Relaxed structures: Ti2TaWN2

In Ti2TaWN2, every Ti atom was replaced by Zr, Mo or Hf. Each began in the structure of Ti2TaWN2, and the atoms and the lattice relaxed within its symmetry.

Ti2TaWN2 (P4mm), relaxed in r2SCAN (our DFT code):
{"group": "P4mm", "cell": {"a": 3.056, "c": 7.883}, "sites": [["N", "1a", 0, 0, 0.3757], ["N", "1b", 0.5, 0.5, 0.622], ["Ta", "1a", 0, 0, 0.6597], ["Ti", "1a", 0, 0, 0.1079], ["Ti", "1b", 0.5, 0.5, 0.9044], ["W", "1b", 0.5, 0.5, 0.3302]]}

Ti2TaWN2 (P4mm), relaxed in PBEsol (our DFT code):
{"group": "P4mm", "cell": {"a": 3.045, "c": 7.782}, "sites": [["N", "1a", 0, 0, 0.3743], ["N", "1b", 0.5, 0.5, 0.6236], ["Ta", "1a", 0, 0, 0.6583], ["Ti", "1a", 0, 0, 0.1061], ["Ti", "1b", 0.5, 0.5, 0.9045], ["W", "1b", 0.5, 0.5, 0.3333]]}

Ti2TaWN2 (P4mm), relaxed in revPBE (VASP):
{"group": "P4mm", "cell": {"a": 3.077, "c": 7.971}, "sites": [["N", "1a", 0, 0, 0.3758], ["N", "1b", 0.5, 0.5, 0.6221], ["Ta", "1a", 0, 0, 0.6577], ["Ti", "1a", 0, 0, 0.1087], ["Ti", "1b", 0.5, 0.5, 0.9038], ["W", "1b", 0.5, 0.5, 0.3319]]}

Ti2TaWN2 (P4mm), relaxed in r2SCAN+SOC (our DFT code):
{"group": "P4mm", "cell": {"a": 3.053, "c": 7.9}, "sites": [["N", "1a", 0, 0, 0.3765], ["N", "1b", 0.5, 0.5, 0.621], ["Ta", "1a", 0, 0, 0.6602], ["Ti", "1a", 0, 0, 0.108], ["Ti", "1b", 0.5, 0.5, 0.9042], ["W", "1b", 0.5, 0.5, 0.3301]]}

Ti2TaWN2 (P4mm), relaxed in PBE (SIESTA):
{"group": "P4mm", "cell": {"a": 3.076, "c": 7.916}, "sites": [["N", "1a", 0, 0, 0.376], ["N", "1b", 0.5, 0.5, 0.6223], ["Ta", "1a", 0, 0, 0.6596], ["Ti", "1a", 0, 0, 0.1067], ["Ti", "1b", 0.5, 0.5, 0.9042], ["W", "1b", 0.5, 0.5, 0.3313]]}

Zr2TaWN2 (P4mm), unstable to distortion according to a learned potential, relaxed in r2SCAN (our DFT code):
{"group": "P4mm", "cell": {"a": 3.024, "c": 9.697}, "sites": [["N", "1a", 0, 0, 0.3956], ["N", "1b", 0.5, 0.5, 0.5997], ["Ta", "1a", 0, 0, 0.6317], ["W", "1b", 0.5, 0.5, 0.362], ["Zr", "1a", 0, 0, 0.1558], ["Zr", "1b", 0.5, 0.5, 0.8553]]}

Zr2TaWN2 (P4mm), unstable to distortion according to a learned potential, relaxed in PBEsol (our DFT code):
{"group": "P4mm", "cell": {"a": 3.016, "c": 9.533}, "sites": [["N", "1a", 0, 0, 0.3925], ["N", "1b", 0.5, 0.5, 0.6038], ["Ta", "1a", 0, 0, 0.6285], ["W", "1b", 0.5, 0.5, 0.3663], ["Zr", "1a", 0, 0, 0.1539], ["Zr", "1b", 0.5, 0.5, 0.855]]}

Zr2TaWN2 (P4mm), unstable to distortion according to a learned potential, relaxed in revPBE (VASP):
{"group": "P4mm", "cell": {"a": 3.05, "c": 9.722}, "sites": [["N", "1a", 0, 0, 0.3933], ["N", "1b", 0.5, 0.5, 0.6021], ["Ta", "1a", 0, 0, 0.6305], ["W", "1b", 0.5, 0.5, 0.3634], ["Zr", "1a", 0, 0, 0.1551], ["Zr", "1b", 0.5, 0.5, 0.8555]]}

Zr2TaWN2 (P4mm), unstable to distortion according to a learned potential, relaxed in r2SCAN+SOC (our DFT code):
{"group": "P4mm", "cell": {"a": 3.021, "c": 9.711}, "sites": [["N", "1a", 0, 0, 0.3963], ["N", "1b", 0.5, 0.5, 0.5992], ["Ta", "1a", 0, 0, 0.6323], ["W", "1b", 0.5, 0.5, 0.3617], ["Zr", "1a", 0, 0, 0.1551], ["Zr", "1b", 0.5, 0.5, 0.8555]]}

Zr2TaWN2 (P4mm), unstable to distortion according to a learned potential, relaxed in PBE (SIESTA):
{"group": "P4mm", "cell": {"a": 3.041, "c": 9.682}, "sites": [["N", "1a", 0, 0, 0.3945], ["N", "1b", 0.5, 0.5, 0.6012], ["Ta", "1a", 0, 0, 0.6319], ["W", "1b", 0.5, 0.5, 0.3627], ["Zr", "1a", 0, 0, 0.1522], ["Zr", "1b", 0.5, 0.5, 0.8575]]}

Mo2TaWN2 (P4mm), relaxed in PBEsol (our DFT code):
{"group": "P4mm", "cell": {"a": 3.044, "c": 7.731}, "sites": [["Mo", "1a", 0, 0, 0.1051], ["Mo", "1b", 0.5, 0.5, 0.9002], ["N", "1a", 0, 0, 0.3754], ["N", "1b", 0.5, 0.5, 0.6203], ["Ta", "1a", 0, 0, 0.6634], ["W", "1b", 0.5, 0.5, 0.3355]]}

Mo2TaWN2 (P4mm), relaxed in revPBE (VASP):
{"group": "P4mm", "cell": {"a": 3.08, "c": 7.833}, "sites": [["Mo", "1a", 0, 0, 0.1053], ["Mo", "1b", 0.5, 0.5, 0.901], ["N", "1a", 0, 0, 0.3753], ["N", "1b", 0.5, 0.5, 0.6201], ["Ta", "1a", 0, 0, 0.6649], ["W", "1b", 0.5, 0.5, 0.3335]]}

Mo2TaWN2 (P4mm), relaxed in r2SCAN+SOC (our DFT code):
{"group": "P4mm", "cell": {"a": 3.057, "c": 7.786}, "sites": [["Mo", "1a", 0, 0, 0.1051], ["Mo", "1b", 0.5, 0.5, 0.9006], ["N", "1a", 0, 0, 0.3767], ["N", "1b", 0.5, 0.5, 0.6186], ["Ta", "1a", 0, 0, 0.6661], ["W", "1b", 0.5, 0.5, 0.3328]]}

Mo2TaWN2 (P4mm), relaxed in PBE (SIESTA):
{"group": "P4mm", "cell": {"a": 3.079, "c": 7.819}, "sites": [["Mo", "1a", 0, 0, 0.1048], ["Mo", "1b", 0.5, 0.5, 0.9009], ["N", "1a", 0, 0, 0.3761], ["N", "1b", 0.5, 0.5, 0.6197], ["Ta", "1a", 0, 0, 0.6648], ["W", "1b", 0.5, 0.5, 0.3337]]}

Hf2TaWN2 (P4mm), unstable to distortion according to a learned potential, relaxed in r2SCAN (our DFT code):
{"group": "P4mm", "cell": {"a": 3.007, "c": 9.537}, "sites": [["Hf", "1a", 0, 0, 0.1474], ["Hf", "1b", 0.5, 0.5, 0.8634], ["N", "1a", 0, 0, 0.3945], ["N", "1b", 0.5, 0.5, 0.5989], ["Ta", "1a", 0, 0, 0.6383], ["W", "1b", 0.5, 0.5, 0.3575]]}

Hf2TaWN2 (P4mm), unstable to distortion according to a learned potential, relaxed in PBEsol (our DFT code):
{"group": "P4mm", "cell": {"a": 3.008, "c": 9.279}, "sites": [["Hf", "1a", 0, 0, 0.1425], ["Hf", "1b", 0.5, 0.5, 0.8669], ["N", "1a", 0, 0, 0.3921], ["N", "1b", 0.5, 0.5, 0.6022], ["Ta", "1a", 0, 0, 0.637], ["W", "1b", 0.5, 0.5, 0.3593]]}

Hf2TaWN2 (P4mm), unstable to distortion according to a learned potential, relaxed in revPBE (VASP):
{"group": "P4mm", "cell": {"a": 3.035, "c": 9.581}, "sites": [["Hf", "1a", 0, 0, 0.1475], ["Hf", "1b", 0.5, 0.5, 0.8636], ["N", "1a", 0, 0, 0.3925], ["N", "1b", 0.5, 0.5, 0.6004], ["Ta", "1a", 0, 0, 0.6377], ["W", "1b", 0.5, 0.5, 0.3583]]}

Hf2TaWN2 (P4mm), unstable to distortion according to a learned potential, relaxed in r2SCAN+SOC (our DFT code):
{"group": "P4mm", "cell": {"a": 3.006, "c": 9.529}, "sites": [["Hf", "1a", 0, 0, 0.1461], ["Hf", "1b", 0.5, 0.5, 0.864], ["N", "1a", 0, 0, 0.3957], ["N", "1b", 0.5, 0.5, 0.5987], ["Ta", "1a", 0, 0, 0.6389], ["W", "1b", 0.5, 0.5, 0.3566]]}

Hf2TaWN2 (P4mm), unstable to distortion according to a learned potential, relaxed in PBE (SIESTA):
{"group": "P4mm", "cell": {"a": 3.028, "c": 9.519}, "sites": [["Hf", "1a", 0, 0, 0.1432], ["Hf", "1b", 0.5, 0.5, 0.8664], ["N", "1a", 0, 0, 0.3944], ["N", "1b", 0.5, 0.5, 0.5997], ["Ta", "1a", 0, 0, 0.6387], ["W", "1b", 0.5, 0.5, 0.3575]]}
